Computed properties of MgSc5CuNi5 (Cm)

MgSc5CuNi5 was built from MgSc5Cu6 (Immm) by replacing 83.3% of the Cu by Ni in an ordered pattern.

The geometry is from r2SCAN (our DFT code, 500 eV cutoff) under symmetry constraints. Values from the hybrid HSE06 (our DFT code), PBEsol (our DFT code) and the machine-learned potential PET-OMat-S follow a separate relaxation.

Computing times, on virtual CPUs of a shared AMD EPYC server
Method | k-points | One run
r2SCAN (our DFT code) | 7×7×7 | 2.3 min on 2 CPUs
r2SCAN (VASP) | 7×7×7 | not given
PBEsol (our DFT code) | 7×7×7 | 2.7 min on 1 CPU
r2SCAN+rVV10 (our DFT code) | 7×7×7 | 96 s on 2 CPUs
HSEsol (our DFT code) | 7×7×7 | 1.7 min on 16 CPUs
HSE06 (our DFT code) | 7×7×7 | 1.8 min on 16 CPUs
PET-OMat-S | n/a | under 1 s on 1 CPU
One run is the wall time to compute the 12-atom cell from scratch, at fixed geometry with those k-points, plus any analysis of its bands, orbitals and charges, which differs between methods.

The properties listed below are for a state with no moment on Ni. HSE06 tends to make a metal's bands too wide and its moments too large, so a GGA is often nearer to measurement. The density of states is a broadened average over interpolated bands, and can be 20% or more from the value at the Fermi level itself.

Monoclinic, Cm (No. 8), with a = 14.691 Å, b = 4.453 Å, c = 6.294 Å, β = 115.1°
Mg 2a (0.0009, 0, 0.501)
Sc 2a (0.0019, 0, 0.006), 2a (0.3393, 0, 0.335), 2a (0.6585, 0, 0.659), 2a (0.6670, 0, 0.164), 2a (0.3312, 0, 0.835)
Ni 2a (0.4995, 0, 0.236), 2a (0.4998, 0, 0.766), 2a (0.1703, 0, 0.926), 2a (0.8292, 0, 0.071), 2a (0.1707, 0, 0.414)
Cu 2a (0.8318, 0, 0.587)

Method | Formation energy (eV/atom) | Volume per atom (Å³) | Bulk modulus (GPa) | Density of states within 0.4 eV of E_F (states/eV per atom)
r2SCAN | −0.399 | 15.53 | n/a | 0.62
HSE06 | −0.419 | 15.70 | n/a | 0.50
PBEsol | −0.414 | 15.21 | n/a | 0.65
PET-OMat-S | −0.421 | 15.81 | 99 | n/a

It has no band gap in r2SCAN, and the states at the Fermi level are mainly Sc d and Ni d. It has none in HSEsol or HSE06 either.

At 0 K, PET-OMat-S finds no imaginary vibration in a supercell of 48 atoms.